Computed properties of CoIrAl2Cu2 (C2/m)

This crystal was built from CoPtCu (C2/m; itself made from Cu by substitution) by making a 1 + 1 superlattice of Co and Ir (001) planes ({101} on the underlying tetragonal axes), then replacing Pt by Al.

PBEsol: plane-wave DFT (VASP), gave the structure
MACE-MPA-0: machine-learned potential, relaxed for itself
rMS-RPBEl: meta-GGA DFT (VASP), at the PBEsol geometry
r2SCAN: meta-GGA DFT (GPAW), at the PBEsol geometry

Computing times, on virtual CPUs of a shared Intel Xeon server
Method | k-points | One run
PBEsol (VASP) | 14×7×14 | not given
rMS-RPBEl (VASP) | 14×7×14 | not given
r2SCAN (GPAW) | 14×7×14 | 8.5 min on 8 CPUs
MACE-MPA-0 | n/a | under 1 s on 1 CPU
PBEsol+DMFT (w2dynamics) | 12×12×6 | not given
One run is the wall time to compute the 6-atom cell from scratch, at fixed geometry with those k-points, plus any analysis of its bands, orbitals and charges, which differs between methods. DMFT's k-points and times are for primitive cells, which can have fewer atoms, and one run covers its bands and all the iterations of its loop.

The cell's proportions changed by 42% as it relaxed. The properties listed below are for a state with no moment on Co. rMS-RPBEl is a regularised meta-GGA “made simple”, meant for molecules on metals. The density of states is a broadened average over interpolated bands, and can be 20% or more from the value at the Fermi level itself.

Property | Method and value
Formation energy (eV/atom) | PBEsol gives −0.258, MACE-MPA-0 gives −0.275
Volume per atom (Å³) | PBEsol gives 12.43, MACE-MPA-0 gives 12.80
Bulk modulus (GPa) | MACE-MPA-0 gives 159
Density of states at E_F (states/eV per atom) | PBEsol gives 0.54, rMS-RPBEl gives 0.48, r2SCAN gives 0.47

It has no band gap in PBEsol. Dynamical mean-field theory (PBEsol+DMFT in w2dynamics; U = 7.3 eV and J = 0.88 eV on Co d) describes the paramagnet at 600 K. Such results depend on U and J. The paramagnet is a Fermi liquid. It has a mass enhancement of 1.4 and no large unscreened d moment.

At 0 K, MACE-MPA-0 finds it unstable, with imaginary vibration in a supercell of 24 atoms (down to 33i cm⁻¹).

The crystal is monoclinic (C2/m). Its primitive cell in POSCAR format:
CoIrAl2Cu2
1.0
-2.9593 0 0
0 1.2036 -5.5441
1.4796 -4.6203 0.3362
Ir Co Cu Al
1 1 2 2
Direct
0 0 0
0 0.5 0
0.6764 0.8191 0.3528
0.3236 0.1809 0.6472
0.3513 0.6719 0.7025
0.6487 0.3281 0.2975